Relaxed structures: LuCuF2Cl2

In LuCuF2Cl2, every Lu atom was replaced by Y or In. Each began in the structure of LuCuF2Cl2, and the atoms and the lattice relaxed within its symmetry.

InCuF2Cl2 (P4mm), held on the lattice of LuCuF2Cl2, relaxed in PBE+D3(BJ):
{"group": "P4mm", "cell": {"a": 3.663, "c": 7.793}, "sites": [["Cl", "1a", 0, 0, 0.369], ["Cl", "1b", 0.5, 0.5, 0.6912], ["Cu", "1a", 0, 0, 0.6729], ["F", "2c", 0, 0.5, 0.0459], ["In", "1b", 0.5, 0.5, 0.1751]]}
